Relaxed structures: C8H8BrNO2

Hydrostatic pressure was applied to C8H8BrNO2. The atoms and the lattice relaxed at each pressure.

C8H8BrNO2 (P21), relaxed in r2SCAN+D3(BJ)-ATM (our DFT code):
{"group": "P2_1", "cell": {"a": 3.877, "b": 9.11, "c": 11.872, "beta": 97.43}, "sites": [["Br", "2a", 0.4253, 0.5404, 0.9397], ["C", "2a", 0.0039, 0.1973, 0.8164], ["C", "2a", 0.0941, 0.4797, 0.2898], ["C", "2a", 0.2276, 0.3295, 0.2933], ["C", "2a", 0.2541, 0.2462, 0.3952], ["C", "2a", 0.3263, 0.2662, 0.1943], ["C", "2a", 0.3932, 0.1035, 0.3934], ["C", "2a", 0.452, 0.1252, 0.1958], ["C", "2a", 0.4908, 0.0436, 0.296], ["H", "2a", 0.0187, 0.3911, 0.489], ["H", "2a", 0.0595, 0.7383, 0.103], ["H", "2a", 0.1211, 0.2236, 0.5534], ["H", "2a", 0.1211, 0.7639, 0.2536], ["H", "2a", 0.2842, 0.1974, 0.8158], ["H", "2a", 0.2979, 0.3295, 0.1168], ["H", "2a", 0.4009, 0.434, 0.7018], ["H", "2a", 0.4285, 0.041, 0.4716], ["N", "2a", 0.1647, 0.2992, 0.4945], ["O", "2a", 0.0349, 0.0397, 0.6331], ["O", "2a", 0.1267, 0.5497, 0.1924]]}

C8H8BrNO2 (P21), at 1 GPa, relaxed in r2SCAN+D3(BJ) (our DFT code) (doubtful: two programs disagree under rVV10):
{"group": "P2_1", "cell": {"a": 3.707, "b": 9.025, "c": 11.593, "beta": 98.75}, "sites": [["Br", "2a", 0.4385, 0.5338, 0.9459], ["C", "2a", 0.0046, 0.703, 0.1821], ["C", "2a", 0.0903, 0.4809, 0.2879], ["C", "2a", 0.2227, 0.3286, 0.2916], ["C", "2a", 0.2529, 0.2453, 0.3963], ["C", "2a", 0.3171, 0.2638, 0.1903], ["C", "2a", 0.3951, 0.1008, 0.3953], ["C", "2a", 0.4449, 0.1208, 0.1925], ["C", "2a", 0.4905, 0.0395, 0.2958], ["H", "2a", 0.0115, 0.3921, 0.4912], ["H", "2a", 0.0742, 0.7456, 0.1008], ["H", "2a", 0.1209, 0.2235, 0.558], ["H", "2a", 0.138, 0.7677, 0.2558], ["H", "2a", 0.2833, 0.3271, 0.1104], ["H", "2a", 0.2891, 0.2054, 0.82], ["H", "2a", 0.3968, 0.4289, 0.7013], ["H", "2a", 0.4357, 0.0383, 0.4757], ["N", "2a", 0.1663, 0.2998, 0.4979], ["O", "2a", 0.0475, 0.0412, 0.6344], ["O", "2a", 0.1338, 0.553, 0.1902]]}

C8H8BrNO2 (P21), at 1 GPa, relaxed in rVV10 (our DFT code) (doubtful: two programs disagree under rVV10):
{"group": "P2_1", "cell": {"a": 3.716, "b": 9.041, "c": 11.614, "beta": 98.83}, "sites": [["Br", "2a", 0.4366, 0.5321, 0.9488], ["C", "2a", 0.0067, 0.7062, 0.18], ["C", "2a", 0.0911, 0.4814, 0.2869], ["C", "2a", 0.2225, 0.3285, 0.2906], ["C", "2a", 0.2518, 0.2443, 0.3958], ["C", "2a", 0.3177, 0.2629, 0.189], ["C", "2a", 0.3943, 0.0992, 0.3947], ["C", "2a", 0.445, 0.1193, 0.1912], ["C", "2a", 0.4903, 0.0374, 0.2948], ["H", "2a", 0.0084, 0.3922, 0.4911], ["H", "2a", 0.0769, 0.7482, 0.0981], ["H", "2a", 0.119, 0.2227, 0.5589], ["H", "2a", 0.1413, 0.7715, 0.2538], ["H", "2a", 0.2847, 0.3264, 0.1086], ["H", "2a", 0.2884, 0.2081, 0.8222], ["H", "2a", 0.3974, 0.4262, 0.7019], ["H", "2a", 0.4348, 0.0362, 0.4755], ["N", "2a", 0.1643, 0.2993, 0.4979], ["O", "2a", 0.0488, 0.0422, 0.6349], ["O", "2a", 0.1379, 0.5546, 0.1885]]}

C8H8BrNO2 (P21), at 1 GPa, relaxed in r2SCAN+D3(BJ)-ATM (our DFT code):
{"group": "P2_1", "cell": {"a": 3.726, "b": 9.041, "c": 11.62, "beta": 98.7}, "sites": [["Br", "2a", 0.4392, 0.5348, 0.9458], ["C", "2a", 0.0051, 0.7026, 0.1828], ["C", "2a", 0.0898, 0.4806, 0.288], ["C", "2a", 0.2218, 0.3286, 0.2915], ["C", "2a", 0.2526, 0.2452, 0.3959], ["C", "2a", 0.3162, 0.2641, 0.1904], ["C", "2a", 0.3949, 0.1011, 0.3948], ["C", "2a", 0.4441, 0.1215, 0.1924], ["C", "2a", 0.4902, 0.0401, 0.2954], ["H", "2a", 0.0121, 0.3915, 0.4908], ["H", "2a", 0.0753, 0.7454, 0.1018], ["H", "2a", 0.1217, 0.2231, 0.5573], ["H", "2a", 0.1376, 0.7668, 0.2565], ["H", "2a", 0.282, 0.3274, 0.1107], ["H", "2a", 0.2872, 0.2051, 0.8194], ["H", "2a", 0.3974, 0.4298, 0.7018], ["H", "2a", 0.4355, 0.0387, 0.475], ["N", "2a", 0.1664, 0.2994, 0.4974], ["O", "2a", 0.0476, 0.0405, 0.6344], ["O", "2a", 0.1331, 0.5528, 0.1906]]}

C8H8BrNO2 (P21), at 2 GPa, relaxed in r2SCAN+D3(BJ) (our DFT code):
{"group": "P2_1", "cell": {"a": 3.621, "b": 8.966, "c": 11.407, "beta": 98.67}, "sites": [["Br", "2a", 0.4978, 0.9692, 0.0501], ["C", "2a", 0, 0.9011, 0.396], ["C", "2a", 0.0729, 0.672, 0.2904], ["C", "2a", 0.1216, 0.2376, 0.8123], ["C", "2a", 0.1455, 0.7557, 0.3968], ["C", "2a", 0.1725, 0.2933, 0.1818], ["C", "2a", 0.1953, 0.463, 0.7048], ["C", "2a", 0.2008, 0.5185, 0.2868], ["C", "2a", 0.2489, 0.3815, 0.8098], ["H", "2a", 0.0174, 0.2495, 0.1003], ["H", "2a", 0.0374, 0.9636, 0.4778], ["H", "2a", 0.1101, 0.2301, 0.258], ["H", "2a", 0.1645, 0.1742, 0.8937], ["H", "2a", 0.3083, 0.574, 0.7014], ["H", "2a", 0.4385, 0.7772, 0.5608], ["H", "2a", 0.4697, 0.2896, 0.178], ["H", "2a", 0.4842, 0.6075, 0.4926], ["N", "2a", 0.3328, 0.7004, 0.4997], ["O", "2a", 0.0528, 0.445, 0.1891], ["O", "2a", 0.4208, 0.4582, 0.3649]]}

C8H8BrNO2 (P21), at 2 GPa, relaxed in rVV10 (our DFT code):
{"group": "P2_1", "cell": {"a": 3.634, "b": 8.99, "c": 11.452, "beta": 98.74}, "sites": [["Br", "2a", 0.491, 0.9709, 0.0483], ["C", "2a", 0.0013, 0.9025, 0.3955], ["C", "2a", 0.0705, 0.672, 0.2898], ["C", "2a", 0.1256, 0.2381, 0.813], ["C", "2a", 0.1456, 0.7563, 0.3963], ["C", "2a", 0.1709, 0.291, 0.1793], ["C", "2a", 0.1955, 0.4647, 0.7054], ["C", "2a", 0.1977, 0.5181, 0.286], ["C", "2a", 0.2518, 0.3826, 0.8105], ["H", "2a", 0.016, 0.2478, 0.0971], ["H", "2a", 0.0405, 0.9655, 0.4774], ["H", "2a", 0.1077, 0.2267, 0.2551], ["H", "2a", 0.171, 0.1745, 0.8946], ["H", "2a", 0.3068, 0.5765, 0.7018], ["H", "2a", 0.442, 0.7774, 0.5613], ["H", "2a", 0.4695, 0.2881, 0.1759], ["H", "2a", 0.4855, 0.6067, 0.4924], ["N", "2a", 0.3349, 0.7007, 0.4995], ["O", "2a", 0.0487, 0.4439, 0.1873], ["O", "2a", 0.4191, 0.4571, 0.3648]]}

C8H8BrNO2 (P21), at 2 GPa, relaxed in r2SCAN+D3(BJ)-ATM (our DFT code):
{"group": "P2_1", "cell": {"a": 3.636, "b": 8.985, "c": 11.445, "beta": 98.8}, "sites": [["Br", "2a", 0.4986, 0.9685, 0.0505], ["C", "2a", 0.0002, 0.4007, 0.6044], ["C", "2a", 0.0735, 0.672, 0.2903], ["C", "2a", 0.1205, 0.2374, 0.8122], ["C", "2a", 0.1454, 0.7556, 0.3964], ["C", "2a", 0.1717, 0.2938, 0.1826], ["C", "2a", 0.1951, 0.4623, 0.7051], ["C", "2a", 0.2015, 0.5189, 0.2869], ["C", "2a", 0.2481, 0.3809, 0.8098], ["H", "2a", 0.0163, 0.2499, 0.1015], ["H", "2a", 0.0367, 0.9631, 0.4771], ["H", "2a", 0.1103, 0.231, 0.2586], ["H", "2a", 0.1628, 0.1741, 0.8933], ["H", "2a", 0.3082, 0.573, 0.7019], ["H", "2a", 0.4375, 0.7772, 0.5601], ["H", "2a", 0.4676, 0.2899, 0.1788], ["H", "2a", 0.4839, 0.608, 0.4922], ["N", "2a", 0.3324, 0.7005, 0.4992], ["O", "2a", 0.0534, 0.4454, 0.1895], ["O", "2a", 0.421, 0.4588, 0.3648]]}

C8H8BrNO2 (P21), at 4 GPa, relaxed in r2SCAN+D3(BJ) (our DFT code):
{"group": "P2_1", "cell": {"a": 3.507, "b": 8.887, "c": 11.119, "beta": 97.5}, "sites": [["Br", "2a", 0.4979, 0.4726, 0.9557], ["C", "2a", 0.0028, 0.4033, 0.603], ["C", "2a", 0.0796, 0.6732, 0.2887], ["C", "2a", 0.1129, 0.2393, 0.8163], ["C", "2a", 0.1482, 0.7571, 0.3974], ["C", "2a", 0.1643, 0.2884, 0.1833], ["C", "2a", 0.1997, 0.4654, 0.7058], ["C", "2a", 0.2066, 0.5183, 0.2857], ["C", "2a", 0.2454, 0.3841, 0.8134], ["H", "2a", 0.0013, 0.2421, 0.1021], ["H", "2a", 0.0295, 0.9659, 0.4807], ["H", "2a", 0.1005, 0.2282, 0.2636], ["H", "2a", 0.1489, 0.1758, 0.8997], ["H", "2a", 0.32, 0.5766, 0.7018], ["H", "2a", 0.4403, 0.7786, 0.5646], ["H", "2a", 0.4689, 0.2824, 0.1765], ["H", "2a", 0.4945, 0.6082, 0.4944], ["N", "2a", 0.3347, 0.7009, 0.5024], ["O", "2a", 0.046, 0.4421, 0.189], ["O", "2a", 0.4357, 0.4585, 0.3641]]}

C8H8BrNO2 (P21), at 4 GPa, relaxed in rVV10 (VASP):
{"group": "P2_1", "cell": {"a": 3.515, "b": 8.916, "c": 11.141, "beta": 97.32}, "sites": [["Br", "2a", 0.4964, 0.9741, 0.0424], ["C", "2a", 0.0016, 0.4046, 0.6029], ["C", "2a", 0.0786, 0.6734, 0.2883], ["C", "2a", 0.1152, 0.24, 0.817], ["C", "2a", 0.1497, 0.7579, 0.3973], ["C", "2a", 0.161, 0.2857, 0.1816], ["C", "2a", 0.2006, 0.4669, 0.7057], ["C", "2a", 0.2043, 0.5181, 0.2852], ["C", "2a", 0.248, 0.3853, 0.8138], ["H", "2a", 0.0038, 0.7399, 0.8999], ["H", "2a", 0.0318, 0.9676, 0.481], ["H", "2a", 0.0972, 0.2253, 0.2623], ["H", "2a", 0.1521, 0.1766, 0.9008], ["H", "2a", 0.3207, 0.5785, 0.7014], ["H", "2a", 0.4438, 0.7791, 0.5655], ["H", "2a", 0.4665, 0.28, 0.1742], ["H", "2a", 0.4976, 0.6078, 0.4943], ["N", "2a", 0.3393, 0.7016, 0.5023], ["O", "2a", 0.0408, 0.4409, 0.1877], ["O", "2a", 0.4362, 0.4575, 0.3644]]}

C8H8BrNO2 (P21), at 4 GPa, relaxed in r2SCAN+D3(BJ)-ATM (our DFT code):
{"group": "P2_1", "cell": {"a": 3.52, "b": 8.901, "c": 11.144, "beta": 97.62}, "sites": [["Br", "2a", 0.4969, 0.4718, 0.956], ["C", "2a", 0.0037, 0.403, 0.6034], ["C", "2a", 0.0806, 0.6733, 0.2886], ["C", "2a", 0.1113, 0.2391, 0.8164], ["C", "2a", 0.1479, 0.7571, 0.3971], ["C", "2a", 0.1639, 0.2887, 0.1844], ["C", "2a", 0.2002, 0.4648, 0.7062], ["C", "2a", 0.2079, 0.5186, 0.2859], ["C", "2a", 0.2448, 0.3835, 0.8136], ["H", "2a", 0.0003, 0.2421, 0.1037], ["H", "2a", 0.0276, 0.9655, 0.4801], ["H", "2a", 0.1018, 0.2292, 0.2648], ["H", "2a", 0.1461, 0.1757, 0.8996], ["H", "2a", 0.3212, 0.5757, 0.7025], ["H", "2a", 0.4383, 0.7789, 0.5642], ["H", "2a", 0.4672, 0.2824, 0.1774], ["H", "2a", 0.4949, 0.609, 0.4943], ["N", "2a", 0.3339, 0.7011, 0.5022], ["O", "2a", 0.0469, 0.4422, 0.1896], ["O", "2a", 0.4369, 0.4593, 0.3642]]}
